Orthorhombic Cr2PBr2I from first principles

The starting structure is that of CrSBr (Pmmn), with S replaced by equal parts of P and I in one ordered arrangement.

VASP relaxed the cell in rev-vdW-DF2, with PBE PAW potentials (P, Cr_pv, Br, I), a 500 eV cutoff, Gaussian smearing of 0.1 eV. A copy was also relaxed with r2SCAN+rVV10 (VASP).

Computing times, on virtual CPUs of a shared server
Method | k-points | One run
rev-vdW-DF2 (VASP) | 10×7×5 | 2 min on 6 CPUs
r2SCAN+rVV10 (VASP) | 10×7×5 | 5.2 min on 6 CPUs
One run is the wall time to compute the 6-atom cell from scratch, at fixed geometry with those k-points, plus any analysis of its bands, orbitals and charges, which differs between methods.

A machine-learned potential finds that this structure, once disturbed, distorts and gains at least 19 meV per atom. The density of states is a broadened average over interpolated bands, and can be 20% or more from the value at the Fermi level itself. rev-vdW-DF2 often misses the gap of magnetic compounds like this one. The formation energy's elemental references include the Br2 molecule, the I2 molecule and orthorhombic P. The spins were started parallel.

data_Cr2PBr2I
_symmetry_space_group_name_H-M 'Pmm2'
_symmetry_Int_Tables_number 25
_cell_length_a 3.658
_cell_length_b 5.363
_cell_length_c 7.466
_cell_angle_alpha 90
_cell_angle_beta 90
_cell_angle_gamma 90
loop_
_atom_site_label
_atom_site_fract_x
_atom_site_fract_y
_atom_site_fract_z
P1 0.5 0.5 0.9071
Cr1 0.5 0 0.8611
Cr2 0 0.5 0.1016
Br1 0 0 0.6386
Br2 0.5 0.5 0.3575
I1 0 0 0.134

Formation energy (eV/atom): rev-vdW-DF2 gives −0.425, r2SCAN+rVV10 gives −0.673
Spin moment per atom (μB): rev-vdW-DF2 gives 1.00, r2SCAN+rVV10 gives 1.00
Volume per atom (Å³): rev-vdW-DF2 gives 24.41, r2SCAN+rVV10 gives 24.91
Density of states at E_F (states/eV per atom): rev-vdW-DF2 gives 0.32, r2SCAN+rVV10 gives 0.26

It has no band gap in rev-vdW-DF2, and the states at the Fermi level are mainly Cr d.